Relaxed structures: Ti3Sn3N8

The amount of C in Ti3Sn3N8 was varied, by putting it in place of one N atom (next to 3 Ti) in cells of 42, 28 and 14 atoms. In each cell the atoms and the lattice relaxed.

C substituting for N (next to 3 Ti) in Ti3Sn3N8 (P-6), 4.17% C, spin-polarized, relaxed in PBE:
{"group": "P-6", "cell": {"a": 8.685, "c": 10.114}, "sites": [["C", "1b", 0, 0, 0.5], ["N", "1c", "1/3", "2/3", 0], ["N", "2g", 0, 0, 0.1683], ["N", "2h", "1/3", "2/3", 0.3334], ["N", "3j", 0.3223, 0.026, 0], ["N", "3k", 0.3691, 0.3435, 0.5], ["N", "6l", 0.3246, 0.027, 0.3315], ["N", "6l", 0.3562, 0.3381, 0.1661], ["Sn", "3j", 0.0644, 0.569, 0], ["Sn", "6l", 0.0648, 0.5698, 0.3325], ["Ti", "3k", 0.2628, 0.0892, 0.5], ["Ti", "6l", 0.2504, 0.0834, 0.1666]]}

C substituting for N (next to 3 Ti) in Ti3Sn3N8 (P-6), 6.25% C, spin-polarized, relaxed in PBE:
{"group": "P-6", "cell": {"a": 8.708, "c": 6.739}, "sites": [["C", "1a", 0, 0, 0], ["N", "1b", 0, 0, 0.5], ["N", "2h", "1/3", "2/3", 0.2498], ["N", "3j", 0.3689, 0.0246, 0], ["N", "3k", 0.3549, 0.0163, 0.5], ["N", "6l", 0.3248, 0.2967, 0.2525], ["Sn", "6l", 0.065, 0.4962, 0.251], ["Ti", "3j", 0.2627, 0.1724, 0], ["Ti", "3k", 0.2505, 0.166, 0.5]]}

C substituting for N (next to 3 Ti) in Ti3Sn3N8 (P-6), 12.5% C, relaxed in PBE:
{"group": "P-6", "cell": {"a": 8.795, "c": 3.342}, "sites": [["C", "1b", 0, 0, 0.5], ["N", "1c", "1/3", "2/3", 0], ["N", "3j", 0.331, 0.0324, 0], ["N", "3k", 0.3622, 0.3429, 0.5], ["Sn", "3j", 0.0667, 0.5692, 0], ["Ti", "3k", 0.2618, 0.0913, 0.5]]}
